Relaxed structures: La3Zn2Sn2

One point defect at a time was put into La3Zn2Sn2: Zn vacancy; Sn vacancy; Sn interstitial. The perfect cell has 35 atoms. Its lattice was held, and the atoms relaxed.

A neutral Zn vacancy in La3Zn2Sn2 (Immm), 35-atom cell, relaxed in r2SCAN:
34
Lattice="8.9475 -4.6324 0 4.4738 9.2647 0 -6.7107 -2.3162 9.6893" pbc="T T T"
La 0.064 0.035 0
La 4.41 -0.035 0
La 4.474 4.632 0.008
Zn 6.711 -2.316 1.093
Zn 2.27 2.313 1.202
Zn 6.691 2.319 1.181
Zn 11.204 2.314 1.181
Zn 6.678 6.952 1.202
Sn 4.453 -2.319 2.718
Sn 0.021 2.319 2.718
Sn 8.948 2.316 2.707
Sn 4.478 2.309 2.781
Sn 4.47 6.956 2.781
La 6.71 -4.629 3.484
La 2.237 0 3.538
La 6.711 -0.003 3.484
La 2.24 4.639 3.558
La 6.707 4.626 3.558
La 4.478 -2.321 6.138
La -0.004 2.321 6.138
La 0 6.949 6.144
La 0.004 -2.411 6.254
La 4.47 2.411 6.254
Sn -2.213 -0.013 6.918
Sn 6.686 0.013 6.918
Sn 2.279 -4.633 7.004
Sn 2.237 0 6.958
Sn 2.195 4.633 7.004
Zn -4.413 -0.001 8.488
Zn -0.008 -0.002 8.486
Zn 4.482 0.002 8.486
Zn -0.061 4.633 8.488
La 2.315 -2.34 9.676
La 2.159 2.34 9.676

A neutral Zn vacancy in La3Zn2Sn2 (Immm), 35-atom cell, relaxed in PBEsol:
34
Lattice="8.8544 -4.5024 0 4.4272 9.0048 0 -6.6408 -2.2512 9.6242" pbc="T T T"
La 4.427 4.502 0.017
Zn 6.641 -2.251 1.027
Zn 2.244 2.249 1.2
Zn 6.626 2.239 1.188
Zn 11.083 2.264 1.188
Zn 6.61 6.756 1.2
Sn 4.417 -2.253 2.656
Sn 4.433 2.245 2.748
Sn 0.01 2.253 2.656
Sn 8.854 2.251 2.686
Sn 4.421 6.76 2.748
La 6.64 -4.49 3.515
La 6.642 -0.012 3.515
La 2.214 0 3.556
La 2.213 4.505 3.587
La 6.642 4.5 3.587
La 4.423 -2.262 6.043
La 0.004 2.262 6.043
La 0 6.754 6.066
La 0.005 -2.341 6.163
La 4.423 2.341 6.163
Sn -2.19 -0.006 6.889
Sn 2.214 0 6.918
Sn 6.617 0.006 6.889
Sn 2.234 -4.505 7.007
Sn 2.193 4.505 7.007
Zn -4.375 0.018 8.427
Zn -0.005 0.017 8.428
Zn 4.432 -0.017 8.428
Zn -0.052 4.485 8.427
La -2.261 -2.26 9.618
La 2.275 -2.254 9.61
La -6.593 -2.242 9.618
La 2.153 2.254 9.61

A neutral Sn vacancy in La3Zn2Sn2 (Immm), 35-atom cell, relaxed in r2SCAN:
34
Lattice="8.9475 -4.6324 0 4.4738 9.2647 0 -6.7107 -2.3162 9.6893" pbc="T T T"
La -0.006 0.013 0.031
La 4.474 0 0.002
La 8.953 -0.013 0.031
La 4.498 4.635 0.001
La 8.923 4.63 0.001
Zn 6.716 -2.297 1.198
Zn 2.231 2.297 1.198
Zn 6.71 2.348 1.187
Zn 11.184 2.316 1.193
Zn 6.711 6.917 1.187
Sn 8.952 2.314 2.745
Sn 4.47 6.95 2.745
Sn 4.475 -2.321 2.755
Sn 0 2.316 2.765
Sn 4.472 2.321 2.755
La 6.714 -4.637 3.534
La 2.239 -0.013 3.531
La 6.709 0.013 3.531
La 2.233 4.637 3.534
La 6.711 4.632 3.453
La 0.015 -2.366 6.181
La 4.497 -2.347 6.179
La 0 2.316 6.161
La 4.451 2.347 6.179
La -0.015 6.999 6.181
Sn -2.214 -0.02 6.922
Sn 2.253 -0.035 6.929
Sn 6.695 0.035 6.929
Sn 2.214 4.652 6.922
Zn 0.048 -4.654 8.474
Zn -4.522 0.021 8.474
Zn 0.014 -0.042 8.484
Zn 4.474 0 8.495
Zn -0.014 4.675 8.484

A neutral Sn vacancy in La3Zn2Sn2 (Immm), 35-atom cell, relaxed in PBEsol:
34
Lattice="8.8544 -4.5024 0 4.4272 9.0048 0 -6.6408 -2.2512 9.6242" pbc="T T T"
La -0.009 0.004 0.029
La 4.427 0 0.008
La 8.864 -0.004 0.029
Zn 6.647 -2.239 1.189
Zn 2.207 2.239 1.189
Zn 6.642 2.286 1.188
Zn 11.068 2.251 1.19
Zn 6.639 6.719 1.188
Sn 4.432 -2.257 2.718
Sn 0 2.251 2.725
Sn 4.423 2.257 2.718
Sn 8.86 2.251 2.71
Sn 4.422 6.754 2.71
La 2.215 -0.012 3.544
La 6.639 0.012 3.544
La 6.641 4.502 3.49
La 6.646 -4.508 3.556
La 2.209 4.508 3.556
La 0.041 -2.309 6.103
La 4.433 -2.298 6.1
La 0 2.251 6.08
La 4.421 2.298 6.1
La -0.041 6.811 6.103
Sn -2.187 -0.03 6.896
Sn 2.233 -0.016 6.897
Sn 6.621 0.016 6.897
Sn 2.187 4.533 6.896
Zn 0.061 -4.516 8.403
Zn 0.018 -0.05 8.427
Zn -4.488 0.013 8.403
Zn 4.427 0 8.431
Zn -0.018 4.553 8.427
La -2.193 2.246 9.62
La 2.193 2.256 9.62
